Relaxed structures: Cs6AgAuO2

In Cs6AgAuO2, every Cs atom was replaced by Li, Na or K. Each began in the structure of Cs6AgAuO2, and the atoms and the lattice relaxed within its symmetry.

Cs6AgAuO2 (P-6m2), relaxed in HSE06 (our DFT code):
{"group": "P-6m2", "cell": {"a": 8.211, "c": 7.218}, "sites": [["Ag", "1b", 0, 0, 0.5], ["Au", "1c", "1/3", "2/3", 0], ["Cs", "3j", 0.3627, 0.1813, 0], ["Cs", "3k", 0.5143, 0.0287, 0.5], ["O", "2i", "2/3", "1/3", 0.2504]]}

Cs6AgAuO2 (P-6m2), relaxed in r2SCAN50 (our DFT code):
{"group": "P-6m2", "cell": {"a": 8.074, "c": 7.127}, "sites": [["Ag", "1b", 0, 0, 0.5], ["Au", "1c", "1/3", "2/3", 0], ["Cs", "3j", 0.3599, 0.18, 0], ["Cs", "3k", 0.5129, 0.0258, 0.5], ["O", "2i", "2/3", "1/3", 0.2505]]}

Li6AgAuO2 (P-6m2), unstable to distortion according to a learned potential, relaxed in PBEsol (our DFT code):
{"group": "P-6m2", "cell": {"a": 5.64, "c": 5.224}, "sites": [["Ag", "1b", 0, 0, 0.5], ["Au", "1c", "1/3", "2/3", 0], ["Li", "3j", 0.3956, 0.1978, 0], ["Li", "3k", 0.5307, 0.0614, 0.5], ["O", "2i", "2/3", "1/3", 0.2507]]}

Li6AgAuO2 (P-6m2), unstable to distortion according to a learned potential, relaxed in r2SCAN (our DFT code):
{"group": "P-6m2", "cell": {"a": 5.73, "c": 5.263}, "sites": [["Ag", "1b", 0, 0, 0.5], ["Au", "1c", "1/3", "2/3", 0], ["Li", "3j", 0.4015, 0.2007, 0], ["Li", "3k", 0.5337, 0.0674, 0.5], ["O", "2i", "2/3", "1/3", 0.2507]]}

Li6AgAuO2 (P-6m2), unstable to distortion according to a learned potential, relaxed in r2SCAN50 (our DFT code):
{"group": "P-6m2", "cell": {"a": 5.865, "c": 5.229}, "sites": [["Ag", "1b", 0, 0, 0.5], ["Au", "1c", "1/3", "2/3", 0], ["Li", "3j", 0.4123, 0.2061, 0], ["Li", "3k", 0.5391, 0.0782, 0.5], ["O", "2i", "2/3", "1/3", 0.2506]]}

Na6AgAuO2 (P-6m2), unstable to distortion according to a learned potential, relaxed in PBEsol (our DFT code):
{"group": "P-6m2", "cell": {"a": 6.482, "c": 6.086}, "sites": [["Ag", "1b", 0, 0, 0.5], ["Au", "1c", "1/3", "2/3", 0], ["Na", "3j", 0.3769, 0.1885, 0], ["Na", "3k", 0.5212, 0.0423, 0.5], ["O", "2i", "2/3", "1/3", 0.251]]}

Na6AgAuO2 (P-6m2), unstable to distortion according to a learned potential, relaxed in r2SCAN (our DFT code):
{"group": "P-6m2", "cell": {"a": 6.505, "c": 6.114}, "sites": [["Ag", "1b", 0, 0, 0.5], ["Au", "1c", "1/3", "2/3", 0], ["Na", "3j", 0.38, 0.19, 0], ["Na", "3k", 0.5228, 0.0455, 0.5], ["O", "2i", "2/3", "1/3", 0.2509]]}

Na6AgAuO2 (P-6m2), unstable to distortion according to a learned potential, relaxed in r2SCAN50 (our DFT code):
{"group": "P-6m2", "cell": {"a": 6.689, "c": 6.118}, "sites": [["Ag", "1b", 0, 0, 0.5], ["Au", "1c", "1/3", "2/3", 0], ["Na", "3j", 0.394, 0.197, 0], ["Na", "3k", 0.5299, 0.0598, 0.5], ["O", "2i", "2/3", "1/3", 0.2507]]}

K6AgAuO2 (P-6m2), relaxed in PBEsol (our DFT code):
{"group": "P-6m2", "cell": {"a": 7.29, "c": 6.68}, "sites": [["Ag", "1b", 0, 0, 0.5], ["Au", "1c", "1/3", "2/3", 0], ["K", "3j", 0.3672, 0.1836, 0], ["K", "3k", 0.5165, 0.033, 0.5], ["O", "2i", "2/3", "1/3", 0.2508]]}

K6AgAuO2 (P-6m2), relaxed in r2SCAN (our DFT code):
{"group": "P-6m2", "cell": {"a": 7.322, "c": 6.748}, "sites": [["Ag", "1b", 0, 0, 0.5], ["Au", "1c", "1/3", "2/3", 0], ["K", "3j", 0.3673, 0.1836, 0], ["K", "3k", 0.5165, 0.0329, 0.5], ["O", "2i", "2/3", "1/3", 0.2508]]}

K6AgAuO2 (P-6m2), relaxed in r2SCAN50 (our DFT code):
{"group": "P-6m2", "cell": {"a": 7.521, "c": 6.776}, "sites": [["Ag", "1b", 0, 0, 0.5], ["Au", "1c", "1/3", "2/3", 0], ["K", "3j", 0.3796, 0.1898, 0], ["K", "3k", 0.5227, 0.0454, 0.5], ["O", "2i", "2/3", "1/3", 0.2507]]}

K6AgAuO2 (P-6m2), relaxed in AM05 (SIESTA):
{"group": "P-6m2", "cell": {"a": 7.394, "c": 6.694}, "sites": [["Ag", "1b", 0, 0, 0.5], ["Au", "1c", "1/3", "2/3", 0], ["K", "3j", 0.3682, 0.1841, 0], ["K", "3k", 0.5169, 0.0338, 0.5], ["O", "2i", "2/3", "1/3", 0.2507]]}
